Orthorhombic Mn3FeC3 from first principles

The starting structure is that of W3CoB3 (Cmcm), with W replaced by Mn, B replaced by C, and Co replaced by Fe.

Method
VASP relaxed the atoms and the lattice in PBE, with PBE PAW potentials (C, Mn_pv, Fe_pv), a 520 eV cutoff, Gaussian smearing of 0.1 eV and 9×9×3 k-points along the computed cell's own vectors. The spins are collinear and spin–orbit coupling is left out, so no moment has an orbital part. An atom's moment is the part within a sphere round it, so the atoms' moments needn't add up to the cell's. In a test, such moments on V to Ni lay typically 0.2 to 0.4 μB from measured ordered moments. In a test, a search of spin orders like the one below ended with antiparallel spins for three in four known antiferromagnets, and with parallel ones for seven in eight ferromagnets.

Computing times, on virtual CPUs of a shared Intel Xeon server
Method | k-points | Work | Runs | Total CPU time
PBE (VASP) | 9×9×3 | 1 cell of 14 atoms, relaxed | 11 | 7.6 h
A total includes any relaxation, mostly from another method's geometry, and further runs for band edges, spin states, other properties or references, whose cells and meshes can differ.

The PBE formation energy is against the pure elements, each relaxed by the same method, and has no fitted corrections. In a test on known compounds, such values lay typically 0.05 eV per atom from measured enthalpies, and over 0.18 in one case of ten.

Structure
The crystal is orthorhombic (Cmcm). Its 14-atom cell in POSCAR format:
Mn3FeC3
1.0
1.4572 -3.9403 0
1.4572 3.9403 0
0 0 10.2661
C Mn Fe
6 6 2
Direct
0.7998 0.2002 0.75
0.2002 0.7998 0.25
0.0871 0.9129 0.1209
0.9129 0.0871 0.8791
0.9129 0.0871 0.6209
0.0871 0.9129 0.3791
0.513 0.487 0.75
0.487 0.513 0.25
0.7808 0.2192 0.1142
0.2192 0.7808 0.8858
0.2192 0.7808 0.6142
0.7808 0.2192 0.3858
0.5 0.5 0.5
0.5 0.5 0

Spin moments in μB, in the same order of atoms:
PBE: −0.04 −0.04 −0.05 −0.05 −0.05 −0.05 1.58 1.58 2.36 2.36 2.36 2.36 1.18 1.18

Results
Property | Method and value
Net spin moment of the 14-atom cell | PBE gives 14.64 μB
Formation energy | PBE gives 0.390 eV/atom
Volume | PBE gives 8.42 Å³ per atom

In PBE the state given has parallel spins, and no gap or one of under 0.1 eV. Its spins started with sizes of 4 μB on Mn and 3 μB on Fe. The crystal was first relaxed from a start with parallel spins, and two other patterns of signs were then tried at that geometry. The first state is the one given. The nearest other had antiparallel spins that cancel, and lay 22 meV per atom of Fe or Mn above it. An order that wasn't tried may lie lower. The relaxation kept the symmetry of the atoms and their starting spins. Any distortions of under 0.02 Å were then averaged out.

As the formation energy is positive, the crystal is unstable against its elements in this method.